Zr2IrCo (Cmcm)

The starting structure is a calculated one from the Alexandria database (agm005631317).

The DFT code relaxed the cell in r2SCAN, with the DFT code's soft PAW datasets, plane waves to 500 eV, Gaussian smearing of 0.1 eV. A copy was also relaxed with the hybrid HSE06, PBEsol and the machine-learned potential MACE-MPA-0.

Computing times, on virtual CPUs of a shared AMD EPYC server
Method | k-points | One run
r2SCAN | 12×10×12 | 2.5 min on 2 CPUs
PBEsol | 12×10×12 | 2.4 min on 1 CPU
r2SCAN (second run) | 12×10×12 | 62 s on 2 CPUs
HSE06 | 10×8×10 | 52 s on 16 CPUs
MACE-MPA-0 | n/a | under 1 s on 1 CPU
One run is the wall time to compute the 8-atom cell from scratch, at fixed geometry with those k-points, plus any analysis of its bands, orbitals and charges, which differs between methods.

The properties listed below are for a state with no moment on Co. HSE06 tends to make a metal's bands too wide and its moments too large, so a GGA is often nearer to measurement. The density of states is a broadened average over interpolated bands, and can be 20% or more from the value at the Fermi level itself.

The crystal is orthorhombic (Cmcm). Its primitive cell in fractional coordinates:
a, b, c = 3.339, 4.25, 9.951 Å; α, β, γ = 90°, 80.34°, 90°
Co 0.4459 0.75 0.1082
Co 0.5541 0.25 0.8918
Zr 0.0577 0.75 0.8845
Zr 0.9423 0.25 0.1155
Zr 0.8064 0.75 0.3872
Zr 0.1936 0.25 0.6128
Ir 0.666 0.75 0.668
Ir 0.334 0.25 0.332

Property | r2SCAN | HSE06 | PBEsol | MACE-MPA-0
Formation energy (eV/atom) | −0.591 | −0.556 | −0.583 | −0.554
Volume per atom (Å³) | 17.40 | 17.27 | 17.00 | 17.70
Bulk modulus (GPa) | 174 | n/a | 179 | 143
Density of states within 0.4 eV of E_F (states/eV per atom) | 0.53 | 0.35 | 0.61 | n/a
Shear modulus (GPa) | 59 | n/a | 56 | 44
Debye temperature from elasticity (K) | 308 | n/a | 300 | 269

It has no band gap in r2SCAN, and the states at the Fermi level are mainly Zr d and Co d. It has none in HSE06 either.

At 0 K, PBEsol finds no imaginary vibration at the zone centre, though MACE-MPA-0 finds it unstable, with imaginary vibration in a supercell of 64 atoms (down to 43i cm⁻¹).